Relaxed structures: IrCu

In IrCu, every Ir atom was replaced by Ru or Pt. Each began in the structure of IrCu, and the atoms and the lattice relaxed within its symmetry.

IrCu (P-6m2), relaxed in PBEsol+SOC (VASP):
{"group": "P-6m2", "cell": {"a": 2.655, "c": 4.283}, "sites": [["Cu", "1f", "2/3", "1/3", 0.5], ["Ir", "1c", "1/3", "2/3", 0]]}

RuCu (P-6m2), relaxed in PBEsol+SOC (VASP):
{"group": "P-6m2", "cell": {"a": 2.599, "c": 4.308}, "sites": [["Cu", "1f", "2/3", "1/3", 0.5], ["Ru", "1c", "1/3", "2/3", 0]]}

PtCu (P-6m2), relaxed in PBEsol+SOC (VASP):
{"group": "P-6m2", "cell": {"a": 2.695, "c": 4.277}, "sites": [["Cu", "1f", "2/3", "1/3", 0.5], ["Pt", "1c", "1/3", "2/3", 0]]}
